Y3ScGa4O12 (Pm)

Y3ScGa4O12 was derived from ScAlO3 (Pnma) by replacing 75% of the Sc by Y in an ordered pattern, then replacing Al by Ga.

Method
Our DFT code relaxed the cell in HSE06, with our DFT code's soft PAW datasets, plane waves to 420 eV, Gaussian smearing of 0.02 eV, and energies, forces and stresses corrected to twice the k-points along each axis by r2SCAN's change. A copy was also relaxed with r2SCAN (our DFT code) and the machine-learned potential MACE-MPA-0.

Computing times, on virtual CPUs of a shared AMD EPYC server
Method | k-points | One run
HSE06 (our DFT code) | 3×2×3 | 1.8 min on 1 CPU
r2SCAN (our DFT code) | 4×3×4 | 66 s on 1 CPU
r2SCAN+D3(BJ) (our DFT code) | 4×3×4 | 39 s on 1 CPU
r2SCANh (VASP) | 2×2×2 | not given
HSE06+BSE (VASP) | 4×3×4 | not given
MACE-MPA-0 | n/a | under 1 s on 1 CPU
One run is the wall time to compute the 20-atom cell from scratch, at fixed geometry with those k-points, plus any analysis of its bands, orbitals and charges, which differs between methods. Semilocal runs correct the energies, forces and stresses of HSE06 (our DFT code) for a coarse k-mesh, and a single run's time leaves them out. The time of a method with +BSE in its name includes its semilocal bands and screening, but not the run whose gap it borrows.

The HSE06 k-mesh is coarse, which can put its gap about 0.05 eV off.

Structure
data_Y3ScGa4O12
_symmetry_space_group_name_H-M 'Pm'
_symmetry_Int_Tables_number 6
_cell_length_a 5.19
_cell_length_b 7.53
_cell_length_c 5.483
_cell_angle_alpha 90
_cell_angle_beta 90.19
_cell_angle_gamma 90
loop_
_atom_site_label
_atom_site_fract_x
_atom_site_fract_y
_atom_site_fract_z
O1 0.3615 0 0.4627
O2 0.6078 0.5 0.5335
O3 0.8932 0.5 0.0396
O4 0.1081 0 0.9414
O5 0.3099 0.3022 0.1944
O6 0.6976 0.1896 0.8004
O7 0.8126 0.1837 0.314
O8 0.1973 0.3086 0.6992
Ga1 0.0021 0.2468 0.9986
Ga2 0.498 0.246 0.5023
Y1 0.5171 0 0.0692
Y2 0.48 0.5 0.9309
Y3 0.0198 0.5 0.4352
Sc1 0.9774 0 0.5697

Properties
Band gap (eV): HSE06 gives 5.85, r2SCAN gives 4.81
Formation energy (eV/atom): HSE06 gives −2.826, r2SCAN gives −2.977, MACE-MPA-0 gives −2.830
Volume per atom (Å³): HSE06 gives 10.71, r2SCAN gives 10.74, MACE-MPA-0 gives 11.14
Bulk modulus (GPa): HSE06 gives 202, r2SCAN gives 202, MACE-MPA-0 gives 179

In HSE06 the gap is direct. Excitons were added by the Bethe-Salpeter equation (HSE06+BSE, in VASP), on r2SCAN bands moved rigidly to the gap of HSE06. The equation's k-mesh and limited bands can put its refractive index 5% off, or 10% near the absorption edge. HSE06's gap is often 1 to 3 eV too narrow in a wide-gap crystal, and about 1 eV in a thin film, which puts the excitons too low by as much, and an index up to 15% too high. In HSE06+BSE, the mean refractive index at 589 nm is 2.08.

Stability
At 0 K, PBEsol in our DFT code finds no imaginary vibration at the zone centre.